Crystal record: CsNaS2 (Imm2)

This crystal was derived from CsRbS2 (Imm2) by replacing Rb by Na.

How was it computed?
VASP relaxed the cell in HSE06, with PBE PAW potentials (Na_pv, S, Cs_sv), a 520 eV cutoff, Gaussian smearing of 0.02 eV, 25% exact exchange screened at 0.2 1/Å, and energies, forces and stresses corrected to twice the k-points along each axis by r2SCAN's change. That geometry also served for the hybrid M05-2X (VASP). A copy was also relaxed with r2SCAN (VASP).

Computing times, on virtual CPUs of a shared Intel Xeon server
Method | k-points | One run
HSE06 (VASP) | 4×4×4 | 6.1 min on 4 CPUs
r2SCAN (VASP) | 7×7×7 | 4.1 min on 1 CPU
M05-2X (VASP) | 4×4×4 | 6.6 min on 4 CPUs
One run is the wall time to compute the 4-atom cell from scratch, at fixed geometry with those k-points, plus any analysis of its bands, orbitals and charges, which differs between methods. Semilocal runs correct the energies, forces and stresses of HSE06 (VASP) for a coarse k-mesh, and a single run's time leaves them out.

A machine-learned potential finds that this structure, once disturbed, distorts and gains at least 51 meV per atom. The formation energy's elemental references include the S8 molecule. M05-2X is a global hybrid meta-GGA of the Minnesota family, with many parameters that were fitted to molecules. M05-2X typically makes a semiconductor's gap 2.1 eV too wide. The HSE06 k-mesh is coarse, which can put its gap about 0.05 eV off.

Where are the atoms?
The crystal is orthorhombic (Imm2). Its primitive cell in extended XYZ format, in Å:
4
Lattice="-2.2886 3.7906 4.4272 2.2886 -3.7906 4.4272 2.2886 3.7906 -4.4272" pbc="T T T"
S 0 2.732 2.135
S 0 4.849 2.135
Na 0 0 5.322
Cs 0 0 0.1

What is known of its stability?
At 0 K, PBEsol in the program Quantum ESPRESSO finds almost no stiffness against one strain.

What does the calculation predict?
Property | HSE06 | r2SCAN | M05-2X
Band gap (eV) | 2.65 | 1.98 | 4.65
Formation energy (eV/atom) | −0.872 | −0.967 | n/a
Volume per atom (Å³) | 38.41 | 37.85 | n/a
Harmonic-mean electron mass (m_e) | n/a | 0.675 | n/a
Harmonic-mean hole mass (m_e) | n/a | 2.13 | n/a

In HSE06 the gap is indirect; the valence edge is mainly S p. The machine-learned potential SevenNet-0 has no result, as its relaxation didn't settle in 90 steps.